Relaxed structures: In6As5P

In In6As5P, a fraction x of the In atoms was replaced by Al. Every composition used one cell of 12 atoms with 6 of these sites, and the atoms and the lattice relaxed.

Al5InAs5P (Cm), relaxed in PBE:
{"group": "Cm", "cell": {"a": 7.052, "b": 12.214, "c": 7.063, "beta": 109.41}, "sites": [["Al", "2a", 0.1341, 0.5, 0.8781], ["Al", "4b", 0.1218, 0.1646, 0.8772], ["Al", "4b", 0.1248, 0.3338, 0.3747], ["As", "2a", 0.0185, 0.5, 0.5069], ["As", "4b", 0.4936, 0.3248, 0.5057], ["As", "4b", 0.4997, 0.166, 0.0011], ["In", "2a", 0.1225, 0, 0.3671], ["P", "2a", 0.4952, 0.5, 0.9805]]}

Al6As5P (Cm), relaxed in PBE:
{"group": "Cm", "cell": {"a": 6.969, "b": 12.071, "c": 6.968, "beta": 109.45}, "sites": [["Al", "2a", 0.1223, 0, 0.3662], ["Al", "2a", 0.1333, 0.5, 0.878], ["Al", "4b", 0.1222, 0.1621, 0.8773], ["Al", "4b", 0.1251, 0.3331, 0.3755], ["As", "2a", 0.4995, 0, 0.5004], ["As", "4b", 0.0004, 0.1654, 0.5003], ["As", "4b", 0.4999, 0.1671, 0.9995], ["P", "2a", 0.4998, 0.5, 0.0001]]}
